Monoclinic Hf2W2C3 from first principles

Hf2W2C3 was built from Hf2Ta2C3 (C2/m) by replacing Ta by W.

Structure relaxed by r2SCAN in the program VASP. Also run on that structure: RPA@r2SCAN (VASP). Relaxed separately: the machine-learned potential MACE-MPA-0.

Computing times, on virtual CPUs of a shared Intel Xeon server
Method | k-points | One run
r2SCAN (VASP) | 13×13×8 | not given
r2SCAN (GPAW) | 13×13×8 | 10 min on 8 CPUs
RPA@r2SCAN (VASP) | n/a | not given
MACE-MPA-0 | n/a | under 1 s on 1 CPU
One run is the wall time to compute the 7-atom cell from scratch, at fixed geometry with those k-points, plus any analysis of its bands, orbitals and charges, which differs between methods. The RPA's time for a cell covers about twenty starts of its program, on the primitive cell and several k-meshes, which count as one run.

The formation energy's elemental references include diamond-cubic C. The RPA's numerical error is about 5 meV per atom in a crystal with a clear gap and 15 in one without, or at times three times that, so it doesn't resolve smaller differences. The density of states is a broadened average over interpolated bands, and can be 20% or more from the value at the Fermi level itself.

The crystal is monoclinic (C2/m). Its primitive cell in extended XYZ format, in Å:
7
Lattice="5.3562 -1.5829 -0.1023 5.3562 1.5829 -0.1023 -1.3618 0 5.2461" pbc="T T T"
C 0 0 0
C 1.658 0 3.891
C 7.693 0 1.151
Hf 3.885 0 0.704
Hf 5.465 0 4.337
W 1.026 0 1.815
W 8.324 0 3.227

Property | r2SCAN | RPA@r2SCAN | MACE-MPA-0
Formation energy (eV/atom) | −0.652 | −0.577 | −0.581
Volume per atom (Å³) | 12.64 | n/a | 12.85
Bulk modulus (GPa) | n/a | n/a | 224
Density of states at E_F (states/eV per atom) | 0.38 | n/a | n/a

It has no band gap in r2SCAN, and the states at the Fermi level are mainly W d and Hf d.

At 0 K, MACE-MPA-0 finds no imaginary vibration in a supercell of 56 atoms.